Cubic ZnGaBi from first principles

The starting structure is a calculated one from the Alexandria database (agm001238451).

The DFT code relaxed the cell in PBEsol, with the DFT code's soft PAW datasets, plane waves to 420 eV, Gaussian smearing of 0.02 eV. A copy was also relaxed with the machine-learned potential SevenNet-0 and r2SCAN.

Computing times, on virtual CPUs of a shared Intel Xeon server
Method | k-points | One run
PBEsol | 7×7×7 | 11 s on 1 CPU
r2SCAN | 7×7×7 | 20 s on 1 CPU
SevenNet-0 | n/a | under 1 s on 1 CPU
One run is the wall time to compute the 3-atom cell from scratch, at fixed geometry with those k-points, plus any analysis of its bands, orbitals and charges, which differs between methods.

{"space_group": "F-43m (No. 216)", "abc_angstrom": [6.56, 6.56, 6.56], "angles": [90, 90, 90], "sites": [["Zn", "4a", 0, 0, 0], ["Ga", "4c", 0.25, 0.25, 0.25], ["Bi", "4d", 0.25, 0.25, 0.75]]}

At 0 K, PBEsol finds no imaginary vibration at the zone centre, though SevenNet-0 finds almost no stiffness against one strain. In PBEsol it is unstable against its elements.

Property | PBEsol | SevenNet-0 | r2SCAN
Formation energy (eV/atom) | 0.095 | 0.085 | 0.133
Volume per atom (Å³) | 23.52 | 25.53 | 24.09
Bulk modulus (GPa) | 54 | n/a | 51
Shear modulus (GPa) | 22 | n/a | 22
Debye temperature from elasticity (K) | 192 | n/a | 193
Highest TO phonon at Γ (cm⁻¹) | 125 | 111 | 119

It has no band gap in PBEsol.